Ge3P2As (C2/m)

This crystal was derived from Ga3P2As (C2/m; itself made from GaP by substitution) by replacing Ga by Ge.

How was it computed?
We optimised the atoms and lattice with plane-wave PBEsol, keeping the symmetry. For comparison we relaxed it with the machine-learned potential PET-OMAD-S.

Computing times, on virtual CPUs of a shared AMD EPYC server
Method | k-points | One run
PBEsol | 7×7×7 | 2.8 min on 1 CPU
HSE06 | 4×4×4 | 94 s on 2 CPUs
HSE12 | 4×4×4 | 2.1 min on 2 CPUs
PET-OMAD-S | n/a | under 1 s on 1 CPU
One run is the wall time to compute the 12-atom cell from scratch, at fixed geometry with those k-points, plus any analysis of its bands, orbitals and charges, which differs between methods.

The cell's proportions changed by 41% as it relaxed. The formation energy's elemental references include orthorhombic P.

Where are the atoms?
data_Ge3P2As
_symmetry_space_group_name_H-M 'C2/m'
_symmetry_Int_Tables_number 12
_cell_length_a 14.866
_cell_length_b 3.755
_cell_length_c 9.285
_cell_angle_alpha 90
_cell_angle_beta 109.85
_cell_angle_gamma 90
loop_
_atom_site_label
_atom_site_fract_x
_atom_site_fract_y
_atom_site_fract_z
P1 0.2246 0 0.1118
P2 0.1112 0 0.5572
Ge1 0.2709 0 0.7282
Ge2 0.3926 0 0.6025
Ge3 0.9362 0 0.0564
As1 0.4375 0 0.2281

What does the calculation predict?
Formation energy (eV/atom): PBEsol gives 0.008, PET-OMAD-S gives −0.008
Volume per atom (Å³): PBEsol gives 20.31, PET-OMAD-S gives 20.77
Bulk modulus (GPa): PBEsol gives 55, PET-OMAD-S gives 43
Shear modulus (GPa): PBEsol gives 36, PET-OMAD-S gives 31
Debye temperature from elasticity (K): PBEsol gives 332, PET-OMAD-S gives 308
Highest TO phonon at Γ (cm⁻¹): PBEsol gives 349, PET-OMAD-S gives 360

It has no band gap in PBEsol.

What is known of its stability?
At 0 K, PBEsol finds no imaginary vibration at the zone centre.